Computed properties of NaBiTi2O6 (P4mm)

The starting structure is Materials Project mp-1220903.

Structure relaxed by PBE in the program Quantum ESPRESSO. Also run on that structure: G0W0@PBE (VASP). Relaxed separately: the machine-learned potential MACE-MPA-0 and r2SCAN (VASP).

Computing times, on virtual CPUs of a shared server
Method | k-points | One run
PBE (Quantum ESPRESSO) | 5×5×5 | 3.1 min on 4 CPUs
r2SCAN (VASP) | 5×5×5 | not given
HSE06 (VASP) | 3×3×3 | not given
G0W0@PBE (VASP) | 2×2×2 | not given
MACE-MPA-0 | n/a | under 1 s on 1 CPU
One run is the wall time to compute the 10-atom cell from scratch, at fixed geometry with those k-points, plus any analysis of its bands, orbitals and charges, which differs between methods.

The G0W0@PBE gap is rough, as its k-mesh is coarse. Spin-orbit coupling is left out of the properties listed below, though the crystal holds Bi.

data_NaBiTi2O6
_symmetry_space_group_name_H-M 'P4mm'
_symmetry_Int_Tables_number 99
_cell_length_a 5.362
_cell_length_b 5.362
_cell_length_c 4.617
_cell_angle_alpha 90
_cell_angle_beta 90
_cell_angle_gamma 90
loop_
_atom_site_label
_atom_site_fract_x
_atom_site_fract_y
_atom_site_fract_z
O1 0 0.5 0.4149
O2 0.2557 0.2557 0.9219
Na1 0 0 0.5955
Ti1 0 0.5 0.0384
Bi1 0.5 0.5 0.6302

Na has 8 O at 2.46 to 2.81 Å; Ti has 5 O at 1.74 to 1.97 Å; Bi has 4 O at 2.29 Å.

Band gap (eV): PBE gives 2.46, G0W0@PBE gives 4.16, r2SCAN gives 2.87
Formation energy (eV/atom): PBE gives −2.405, MACE-MPA-0 gives −2.582, r2SCAN gives −2.669
Volume per atom (Å³): PBE gives 13.27, MACE-MPA-0 gives 13.56, r2SCAN gives 12.42

In PBE the gap is direct; the valence edge is mainly O p; the conduction edge is mainly Ti d. Local-orbital PBE in the program CP2K has no result, as its relaxation didn't settle in 14 steps.

A sample of this composition has been made, with a cell that fits R3c (Liu et al., 2015).

At 0 K, MACE-MPA-0 finds almost no stiffness against one strain.